Relaxed structures: Ca5Mg

In Ca5Mg, one Mg atom in 4 was replaced by Al or Ag. All runs used one cell of 24 atoms, in which the atoms and the lattice relaxed.

Ca5Mg (P-6m2), relaxed in PBEsol:
{"group": "P-6m2", "cell": {"a": 3.799, "c": 18.181}, "sites": [["Ca", "1a", 0, 0, 0], ["Ca", "2g", 0, 0, 0.3524], ["Ca", "2h", "1/3", "2/3", 0.1763], ["Mg", "1d", "1/3", "2/3", 0.5]]}

Ca5Mg (P-6m2), relaxed in r2SCAN:
{"group": "P-6m2", "cell": {"a": 3.886, "c": 18.402}, "sites": [["Ca", "1a", 0, 0, 0], ["Ca", "2g", 0, 0, 0.3541], ["Ca", "2h", "1/3", "2/3", 0.1772], ["Mg", "1d", "1/3", "2/3", 0.5]]}

Ca5Mg (P-6m2), relaxed in HSE06:
{"group": "P-6m2", "cell": {"a": 3.92, "c": 18.485}, "sites": [["Ca", "1a", 0, 0, 0], ["Ca", "2g", 0, 0, 0.3545], ["Ca", "2h", "1/3", "2/3", 0.1775], ["Mg", "1d", "1/3", "2/3", 0.5]]}

Ca5Mg (P-6m2), relaxed in HSE03:
{"group": "P-6m2", "cell": {"a": 3.916, "c": 18.466}, "sites": [["Ca", "1a", 0, 0, 0], ["Ca", "2g", 0, 0, 0.3544], ["Ca", "2h", "1/3", "2/3", 0.1774], ["Mg", "1d", "1/3", "2/3", 0.5]]}

Al substituting for Mg in Ca5Mg (P-6m2), 1 in 4, relaxed in PBEsol:
24
Lattice="7.6339 -0.2767 0 -4.0566 6.8937 0 0 0 17.6114" pbc="T T T"
Ca 1.673 5.64 3.093
Ca -2.2 5.659 3.054
Ca -0.151 2.405 3.199
Ca 3.622 2.103 3.3
Ca 0.19 0.175 6.07
Ca -0.278 6.456 6.14
Ca 1.979 3.532 6.651
Ca 5.717 2.793 6.778
Mg 3.153 1.323 8.803
Al 0.349 1.804 8.803
Mg -2.915 5.62 8.803
Mg 1.757 6.527 8.803
Ca 5.717 2.793 10.827
Ca 1.979 3.532 10.955
Ca 0.19 0.175 11.535
Ca -0.278 6.456 11.465
Ca 3.622 2.103 14.305
Ca -0.151 2.405 14.406
Ca 1.673 5.64 14.513
Ca -2.2 5.659 14.551
Ca 3.93 -0.025 17.608
Ca 0.135 0.183 17.608
Ca 1.97 3.447 17.608
Ca -1.892 3.522 17.608

Al substituting for Mg in Ca5Mg (P-6m2), 1 in 4, relaxed in HSE06:
24
Lattice="7.8318 -0.2912 0 -4.1681 7.0799 0 0 0 17.9773" pbc="T T T"
Ca -2.264 5.798 3.13
Ca 1.717 5.783 3.176
Ca -0.162 2.47 3.278
Ca 3.705 2.14 3.393
Ca 0.21 0.198 6.219
Ca -0.278 6.602 6.29
Ca 2.034 3.636 6.85
Ca 5.851 2.854 6.954
Mg 3.168 1.293 8.986
Al 0.356 1.854 8.986
Mg -3.055 5.769 8.986
Mg 1.816 6.768 8.986
Ca 5.851 2.854 11.017
Ca 2.034 3.636 11.121
Ca -0.278 6.602 11.682
Ca 0.21 0.198 11.752
Ca 3.705 2.14 14.578
Ca -0.162 2.47 14.693
Ca -2.264 5.798 14.841
Ca 1.717 5.783 14.795
Ca 4.05 -0.021 17.974
Ca 0.159 0.209 17.974
Ca -1.924 3.622 17.974
Ca 2.039 3.551 17.974

Al substituting for Mg in Ca5Mg (P-6m2), 1 in 4, relaxed in HSE03:
24
Lattice="7.8246 -0.2867 0 -4.1606 7.0709 0 0 0 17.975" pbc="T T T"
Ca -2.258 5.793 3.129
Ca 1.717 5.777 3.173
Ca -0.161 2.465 3.275
Ca 3.704 2.143 3.389
Ca 0.206 0.192 6.215
Ca -0.274 6.604 6.288
Ca 2.031 3.63 6.842
Ca 5.85 2.86 6.95
Mg 3.18 1.307 8.984
Al 0.359 1.848 8.984
Mg -3.031 5.77 8.984
Mg 1.819 6.755 8.984
Ca 5.85 2.86 11.019
Ca 2.031 3.63 11.127
Ca -0.274 6.604 11.681
Ca 0.206 0.192 11.754
Ca 3.704 2.143 14.58
Ca -0.161 2.465 14.694
Ca -2.258 5.793 14.84
Ca 1.717 5.777 14.795
Ca 4.041 -0.021 17.972
Ca 0.152 0.203 17.972
Ca 2.031 3.543 17.972
Ca -1.928 3.616 17.972

Ag substituting for Mg in Ca5Mg (P-6m2), 1 in 4, relaxed in PBEsol:
{"group": "P-6m2", "cell": {"a": 7.778, "c": 17.505}, "sites": [["Ag", "1f", "2/3", "1/3", 0.5], ["Ca", "1a", 0, 0, 0], ["Ca", "2g", 0, 0, 0.3407], ["Ca", "2i", "2/3", "1/3", 0.1873], ["Ca", "3j", 0.5007, 0.0013, 0], ["Ca", "6n", 0.0008, 0.5004, 0.3728], ["Ca", "6n", 0.1696, 0.3392, 0.1789], ["Mg", "3k", 0.2586, 0.1293, 0.5]]}

Ag substituting for Mg in Ca5Mg (P-6m2), 1 in 4, relaxed in r2SCAN:
{"group": "P-6m2", "cell": {"a": 7.918, "c": 17.817}, "sites": [["Ag", "1f", "2/3", "1/3", 0.5], ["Ca", "1a", 0, 0, 0], ["Ca", "2g", 0, 0, 0.342], ["Ca", "2i", "2/3", "1/3", 0.1881], ["Ca", "3j", 0.5007, 0.0014, 0], ["Ca", "6n", 0.1696, 0.3393, 0.1799], ["Ca", "6n", 0.5001, 0.0002, 0.3744], ["Mg", "3k", 0.2581, 0.129, 0.5]]}

Ag substituting for Mg in Ca5Mg (P-6m2), 1 in 4, relaxed in HSE06:
{"group": "P-6m2", "cell": {"a": 7.97, "c": 17.932}, "sites": [["Ag", "1f", "2/3", "1/3", 0.5], ["Ca", "1a", 0, 0, 0], ["Ca", "2g", 0, 0, 0.3425], ["Ca", "2i", "2/3", "1/3", 0.1883], ["Ca", "3j", 0.5006, 0.0013, 0], ["Ca", "6n", 0.0011, 0.5005, 0.3747], ["Ca", "6n", 0.1697, 0.3393, 0.1803], ["Mg", "3k", 0.2577, 0.1289, 0.5]]}

Ag substituting for Mg in Ca5Mg (P-6m2), 1 in 4, relaxed in HSE03:
{"group": "P-6m2", "cell": {"a": 7.961, "c": 17.936}, "sites": [["Ag", "1f", "2/3", "1/3", 0.5], ["Ca", "1a", 0, 0, 0], ["Ca", "2g", 0, 0, 0.3422], ["Ca", "2i", "2/3", "1/3", 0.1878], ["Ca", "3j", 0.5006, 0.0012, 0], ["Ca", "6n", 0.0008, 0.5004, 0.374], ["Ca", "6n", 0.1696, 0.3393, 0.18], ["Mg", "3k", 0.2579, 0.129, 0.5]]}
